CsRbAgSbI6 (P4mm)

CsRbAgSbI6 was built from Cs2AgBiI6 (P4/mmm; itself made from CsSnI3 by substitution) by replacing Bi by Sb, then replacing 50% of the Cs by Rb in an ordered pattern.

The geometry is from PBEsol (GPAW, 550 eV cutoff) under symmetry constraints. Values from the machine-learned potential PET-MAD-S 1.6 and LAK (VASP) follow a separate relaxation.

Computing times, on virtual CPUs of a shared server
Method | k-points | One run
PBEsol (GPAW) | 5×5×2 | 3.1 min on 2 CPUs
LAK (VASP) | 5×5×2 | not given
PBE0 (VASP) | 3×3×1 | not given
PET-MAD-S 1.6 | n/a | under 1 s on 1 CPU
One run is the wall time to compute the 10-atom cell from scratch, at fixed geometry with those k-points, plus any analysis of its bands, orbitals and charges, which differs between methods.

A machine-learned potential finds that this structure, once disturbed, distorts and gains at least 21 meV per atom. The formation energy's elemental references include the I2 molecule.

The crystal is tetragonal (P4mm). Its primitive cell in POSCAR format:
CsRbAgSbI6
1.0
0 0 5.8907
-5.8907 0 0
0 -12.0542 0
Ag I Rb Cs Sb
1 6 1 1 1
Direct
0 0 0.0009
0 0 0.2553
0 0.5 0.0027
0.5 0 0.0027
0 0 0.7495
0 0.5 0.5049
0.5 0 0.5049
0.5 0.5 0.1944
0.5 0.5 0.7837
0 0 0.5009

Rb has 4 I at 3.74 Å; Ag has 6 I at 2.95 to 3.07 Å; Sb has 6 I at 2.95 to 3.00 Å.

Method | Formation energy (eV/atom) | Volume per atom (Å³)
PBEsol | −0.954 | 41.83
PET-MAD-S 1.6 | −1.054 | 43.83
LAK | n/a | 46.20

It has no band gap in PBEsol.

At 0 K, PET-MAD-S 1.6 finds it unstable, with imaginary vibration in a supercell of 40 atoms (down to 53i cm⁻¹).